Relaxed structures: Sc4CuAgAl2

Biaxial strain was applied to Sc4CuAgAl2 in the (001) plane. Positive strain is tensile. The atoms and the rest of the lattice relaxed, so that the only stress is the imposed one.

Sc4CuAgAl2 (P4/mmm), -2% biaxial strain in the (001) plane, relaxed in LDA (VASP):
{"group": "P4/mmm", "cell": {"a": 4.571, "c": 6.858}, "sites": [["Ag", "1a", 0, 0, 0], ["Al", "1b", 0, 0, 0.5], ["Al", "1c", 0.5, 0.5, 0], ["Cu", "1d", 0.5, 0.5, 0.5], ["Sc", "4i", 0, 0.5, 0.2593]]}

Sc4CuAgAl2 (P4/mmm), -1% biaxial strain in the (001) plane, relaxed in LDA (VASP):
{"group": "P4/mmm", "cell": {"a": 4.618, "c": 6.757}, "sites": [["Ag", "1a", 0, 0, 0], ["Al", "1b", 0, 0, 0.5], ["Al", "1c", 0.5, 0.5, 0], ["Cu", "1d", 0.5, 0.5, 0.5], ["Sc", "4i", 0, 0.5, 0.2592]]}

Sc4CuAgAl2 (P4/mmm), +1% biaxial strain in the (001) plane, relaxed in LDA (VASP):
{"group": "P4/mmm", "cell": {"a": 4.711, "c": 6.57}, "sites": [["Ag", "1a", 0, 0, 0], ["Al", "1b", 0, 0, 0.5], ["Al", "1c", 0.5, 0.5, 0], ["Cu", "1d", 0.5, 0.5, 0.5], ["Sc", "4i", 0, 0.5, 0.2584]]}

Sc4CuAgAl2 (P4/mmm), +2% biaxial strain in the (001) plane, relaxed in LDA (VASP):
{"group": "P4/mmm", "cell": {"a": 4.758, "c": 6.48}, "sites": [["Ag", "1a", 0, 0, 0], ["Al", "1b", 0, 0, 0.5], ["Al", "1c", 0.5, 0.5, 0], ["Cu", "1d", 0.5, 0.5, 0.5], ["Sc", "4i", 0, 0.5, 0.2579]]}

Sc4CuAgAl2 (P4/mmm), +2% biaxial strain in the (001) plane, other dimensions held, relaxed in LDA (VASP):
{"group": "P4/mmm", "cell": {"a": 4.758, "c": 6.661}, "sites": [["Ag", "1a", 0, 0, 0], ["Al", "1b", 0, 0, 0.5], ["Al", "1c", 0.5, 0.5, 0], ["Cu", "1d", 0.5, 0.5, 0.5], ["Sc", "4i", 0, 0.5, 0.2583]]}
